Relaxed structures: Sc4CuC2Sb

In Sc4CuC2Sb, one Sb atom in 4 was replaced by Ga, As or In. All runs used one cell of 32 atoms, in which the atoms and the lattice relaxed.

Sc4CuC2Sb (P-6m2), relaxed in HISS:
{"group": "P-6m2", "cell": {"a": 3.396, "c": 13.505}, "sites": [["C", "2i", "2/3", "1/3", 0.2378], ["Cu", "1a", 0, 0, 0], ["Sb", "1d", "1/3", "2/3", 0.5], ["Sc", "2g", 0, 0, 0.3246], ["Sc", "2h", "1/3", "2/3", 0.1485]]}

Ga substituting for Sb in Sc4CuC2Sb (P-6m2), 1 in 4, relaxed in r2SCAN:
{"group": "P-6m2", "cell": {"a": 6.765, "c": 13.568}, "sites": [["C", "2i", "2/3", "1/3", 0.2381], ["C", "6n", 0.166, 0.3321, 0.2353], ["Cu", "1c", "1/3", "2/3", 0], ["Cu", "3j", 0.4042, 0.2021, 0], ["Ga", "1b", 0, 0, 0.5], ["Sb", "3k", 0.5007, 0.0014, 0.5], ["Sc", "2g", 0, 0, 0.1392], ["Sc", "2h", "1/3", "2/3", 0.3246], ["Sc", "6n", 0.0019, 0.5009, 0.1492], ["Sc", "6n", 0.3269, 0.1635, 0.3244]]}

Ga substituting for Sb in Sc4CuC2Sb (P-6m2), 1 in 4, relaxed in PBEsol:
{"group": "P-6m2", "cell": {"a": 6.679, "c": 13.543}, "sites": [["C", "2i", "2/3", "1/3", 0.2384], ["C", "6n", 0.1659, 0.3319, 0.2355], ["Cu", "1c", "1/3", "2/3", 0], ["Cu", "3j", 0.3973, 0.1987, 0], ["Ga", "1b", 0, 0, 0.5], ["Sb", "3k", 0.5007, 0.0014, 0.5], ["Sc", "2g", 0, 0, 0.1407], ["Sc", "2h", "1/3", "2/3", 0.3249], ["Sc", "6n", 0.0014, 0.5007, 0.1497], ["Sc", "6n", 0.3276, 0.1638, 0.3248]]}

Ga substituting for Sb in Sc4CuC2Sb (P-6m2), 1 in 4, relaxed in HSE06:
{"group": "P-6m2", "cell": {"a": 6.757, "c": 13.609}, "sites": [["C", "2i", "2/3", "1/3", 0.2386], ["C", "6n", 0.1662, 0.3325, 0.2362], ["Cu", "1c", "1/3", "2/3", 0], ["Cu", "3j", 0.3885, 0.1943, 0], ["Ga", "1b", 0, 0, 0.5], ["Sb", "3k", 0.5008, 0.0016, 0.5], ["Sc", "2g", 0, 0, 0.1426], ["Sc", "2h", "1/3", "2/3", 0.3251], ["Sc", "6n", 0.001, 0.5005, 0.151], ["Sc", "6n", 0.3273, 0.1637, 0.3249]]}

Ga substituting for Sb in Sc4CuC2Sb (P-6m2), 1 in 4, relaxed in HISS:
{"group": "P-6m2", "cell": {"a": 6.76, "c": 13.555}, "sites": [["C", "2i", "2/3", "1/3", 0.2389], ["C", "6n", 0.1663, 0.3326, 0.2365], ["Cu", "1c", "1/3", "2/3", 0], ["Cu", "3j", 0.3912, 0.1956, 0], ["Ga", "1b", 0, 0, 0.5], ["Sb", "3k", 0.5008, 0.0015, 0.5], ["Sc", "2g", 0, 0, 0.1425], ["Sc", "2h", "1/3", "2/3", 0.3254], ["Sc", "6n", 0.001, 0.5005, 0.1515], ["Sc", "6n", 0.3269, 0.1635, 0.3252]]}

As substituting for Sb in Sc4CuC2Sb (P-6m2), 1 in 4, relaxed in r2SCAN:
{"group": "P-6m2", "cell": {"a": 6.789, "c": 13.386}, "sites": [["As", "1b", 0, 0, 0.5], ["C", "2i", "2/3", "1/3", 0.2408], ["C", "6n", 0.1653, 0.3306, 0.2383], ["Cu", "1c", "1/3", "2/3", 0], ["Cu", "3j", 0.404, 0.202, 0], ["Sb", "3k", 0.0012, 0.5006, 0.5], ["Sc", "2g", 0, 0, 0.1412], ["Sc", "2h", "1/3", "2/3", 0.3267], ["Sc", "6n", 0.0011, 0.5006, 0.1508], ["Sc", "6n", 0.3274, 0.1637, 0.3289]]}

As substituting for Sb in Sc4CuC2Sb (P-6m2), 1 in 4, relaxed in PBEsol:
{"group": "P-6m2", "cell": {"a": 6.694, "c": 13.394}, "sites": [["As", "1b", 0, 0, 0.5], ["C", "2i", "2/3", "1/3", 0.241], ["C", "6n", 0.1654, 0.3307, 0.2381], ["Cu", "1c", "1/3", "2/3", 0], ["Cu", "3j", 0.3976, 0.1988, 0], ["Sb", "3k", 0.0014, 0.5007, 0.5], ["Sc", "2g", 0, 0, 0.1421], ["Sc", "2h", "1/3", "2/3", 0.3261], ["Sc", "6n", 0.0005, 0.5003, 0.1509], ["Sc", "6n", 0.328, 0.164, 0.3283]]}

As substituting for Sb in Sc4CuC2Sb (P-6m2), 1 in 4, relaxed in HSE06:
{"group": "P-6m2", "cell": {"a": 6.785, "c": 13.415}, "sites": [["As", "1b", 0, 0, 0.5], ["C", "2i", "2/3", "1/3", 0.2415], ["C", "6n", 0.1655, 0.3311, 0.2395], ["Cu", "1c", "1/3", "2/3", 0], ["Cu", "3j", 0.3861, 0.1931, 0], ["Sb", "3k", 0.0009, 0.5004, 0.5], ["Sc", "2g", 0, 0, 0.1452], ["Sc", "2h", "1/3", "2/3", 0.328], ["Sc", "6n", 0.0004, 0.5002, 0.1531], ["Sc", "6n", 0.3277, 0.1639, 0.3302]]}

As substituting for Sb in Sc4CuC2Sb (P-6m2), 1 in 4, relaxed in HISS:
{"group": "P-6m2", "cell": {"a": 6.794, "c": 13.349}, "sites": [["As", "1b", 0, 0, 0.5], ["C", "2i", "2/3", "1/3", 0.2417], ["C", "6n", 0.1655, 0.331, 0.24], ["Cu", "1c", "1/3", "2/3", 0], ["Cu", "3j", 0.3909, 0.1954, 0], ["Sb", "3k", 0.0008, 0.5004, 0.5], ["Sc", "2g", 0, 0, 0.1455], ["Sc", "2h", "1/3", "2/3", 0.329], ["Sc", "6n", 0.0006, 0.5003, 0.154], ["Sc", "6n", 0.3273, 0.1637, 0.3311]]}

In substituting for Sb in Sc4CuC2Sb (P-6m2), 1 in 4, relaxed in r2SCAN:
{"group": "P-6m2", "cell": {"a": 6.783, "c": 13.637}, "sites": [["C", "2i", "2/3", "1/3", 0.2357], ["C", "6n", 0.1665, 0.3329, 0.2339], ["Cu", "1c", "1/3", "2/3", 0], ["Cu", "3j", 0.4021, 0.2011, 0], ["In", "1b", 0, 0, 0.5], ["Sb", "3k", 0.5014, 0.0027, 0.5], ["Sc", "2g", 0, 0, 0.138], ["Sc", "2h", "1/3", "2/3", 0.3233], ["Sc", "6n", 0.0029, 0.5015, 0.1476], ["Sc", "6n", 0.329, 0.1645, 0.3211]]}

In substituting for Sb in Sc4CuC2Sb (P-6m2), 1 in 4, relaxed in PBEsol:
{"group": "P-6m2", "cell": {"a": 6.697, "c": 13.607}, "sites": [["C", "2i", "2/3", "1/3", 0.2361], ["C", "6n", 0.1663, 0.3326, 0.2341], ["Cu", "1c", "1/3", "2/3", 0], ["Cu", "3j", 0.3952, 0.1976, 0], ["In", "1b", 0, 0, 0.5], ["Sb", "3k", 0.5013, 0.0026, 0.5], ["Sc", "2g", 0, 0, 0.1398], ["Sc", "2h", "1/3", "2/3", 0.3236], ["Sc", "6n", 0.0024, 0.5012, 0.1481], ["Sc", "6n", 0.3298, 0.1649, 0.3217]]}

In substituting for Sb in Sc4CuC2Sb (P-6m2), 1 in 4, relaxed in HSE06:
{"group": "P-6m2", "cell": {"a": 6.774, "c": 13.69}, "sites": [["C", "2i", "2/3", "1/3", 0.2366], ["C", "6n", 0.1666, 0.3333, 0.2349], ["Cu", "1c", "1/3", "2/3", 0], ["Cu", "3j", 0.3853, 0.1926, 0], ["In", "1b", 0, 0, 0.5], ["Sb", "3k", 0.5013, 0.0026, 0.5], ["Sc", "2g", 0, 0, 0.1419], ["Sc", "2h", "1/3", "2/3", 0.3239], ["Sc", "6n", 0.0019, 0.501, 0.1496], ["Sc", "6n", 0.3294, 0.1647, 0.3219]]}

In substituting for Sb in Sc4CuC2Sb (P-6m2), 1 in 4, relaxed in HISS:
{"group": "P-6m2", "cell": {"a": 6.776, "c": 13.643}, "sites": [["C", "2i", "2/3", "1/3", 0.2369], ["C", "6n", 0.1667, 0.3335, 0.235], ["Cu", "1c", "1/3", "2/3", 0], ["Cu", "3j", 0.3888, 0.1944, 0], ["In", "1b", 0, 0, 0.5], ["Sb", "3k", 0.5013, 0.0025, 0.5], ["Sc", "2g", 0, 0, 0.1417], ["Sc", "2h", "1/3", "2/3", 0.324], ["Sc", "6n", 0.002, 0.501, 0.15], ["Sc", "6n", 0.329, 0.1645, 0.3221]]}
